Relaxed structures: Ba2TiNbO6

Hydrostatic pressure was applied to Ba2TiNbO6. The atoms and the lattice relaxed at each pressure.

Ba2TiNbO6 (Fm-3m), relaxed in r2SCAN+D3(BJ)-ATM:
{"group": "Fm-3m", "cell": {"a": 8.08}, "sites": [["Ba", "8c", 0.25, 0.25, 0.25], ["Nb", "4b", 0, 0, 0.5], ["O", "24e", 0, 0, 0.2492], ["Ti", "4a", 0, 0, 0]]}

Ba2TiNbO6 (Fm-3m), at 2 GPa, relaxed in r2SCAN:
{"group": "Fm-3m", "cell": {"a": 8.068}, "sites": [["Ba", "8c", 0.25, 0.25, 0.25], ["Nb", "4b", 0, 0, 0.5], ["O", "24e", 0, 0, 0.2492], ["Ti", "4a", 0, 0, 0]]}

Ba2TiNbO6 (Fm-3m), at 2 GPa, relaxed in PBEsol:
{"group": "Fm-3m", "cell": {"a": 8.016}, "sites": [["Ba", "8c", 0.25, 0.25, 0.25], ["Nb", "4b", 0, 0, 0.5], ["O", "24e", 0, 0, 0.2488], ["Ti", "4a", 0, 0, 0]]}

Ba2TiNbO6 (Fm-3m), at 2 GPa, relaxed in r2SCAN+D3(BJ)-ATM:
{"group": "Fm-3m", "cell": {"a": 8.051}, "sites": [["Ba", "8c", 0.25, 0.25, 0.25], ["Nb", "4b", 0, 0, 0.5], ["O", "24e", 0, 0, 0.249], ["Ti", "4a", 0, 0, 0]]}

Ba2TiNbO6 (Fm-3m), at 4 GPa, relaxed in r2SCAN:
{"group": "Fm-3m", "cell": {"a": 8.04}, "sites": [["Ba", "8c", 0.25, 0.25, 0.25], ["Nb", "4b", 0, 0, 0.5], ["O", "24e", 0, 0, 0.249], ["Ti", "4a", 0, 0, 0]]}

Ba2TiNbO6 (Fm-3m), at 4 GPa, relaxed in PBEsol:
{"group": "Fm-3m", "cell": {"a": 7.989}, "sites": [["Ba", "8c", 0.25, 0.25, 0.25], ["Nb", "4b", 0, 0, 0.5], ["O", "24e", 0, 0, 0.2486], ["Ti", "4a", 0, 0, 0]]}

Ba2TiNbO6 (Fm-3m), at 4 GPa, relaxed in r2SCAN+D3(BJ)-ATM:
{"group": "Fm-3m", "cell": {"a": 8.024}, "sites": [["Ba", "8c", 0.25, 0.25, 0.25], ["Nb", "4b", 0, 0, 0.5], ["O", "24e", 0, 0, 0.2489], ["Ti", "4a", 0, 0, 0]]}

Ba2TiNbO6 (Fm-3m), at 6 GPa, relaxed in r2SCAN:
{"group": "Fm-3m", "cell": {"a": 8.014}, "sites": [["Ba", "8c", 0.25, 0.25, 0.25], ["Nb", "4b", 0, 0, 0.5], ["O", "24e", 0, 0, 0.2488], ["Ti", "4a", 0, 0, 0]]}

Ba2TiNbO6 (Fm-3m), at 6 GPa, relaxed in PBEsol:
{"group": "Fm-3m", "cell": {"a": 7.962}, "sites": [["Ba", "8c", 0.25, 0.25, 0.25], ["Nb", "4b", 0, 0, 0.5], ["O", "24e", 0, 0, 0.2485], ["Ti", "4a", 0, 0, 0]]}

Ba2TiNbO6 (Fm-3m), at 6 GPa, relaxed in r2SCAN+D3(BJ)-ATM:
{"group": "Fm-3m", "cell": {"a": 7.998}, "sites": [["Ba", "8c", 0.25, 0.25, 0.25], ["Nb", "4b", 0, 0, 0.5], ["O", "24e", 0, 0, 0.2487], ["Ti", "4a", 0, 0, 0]]}
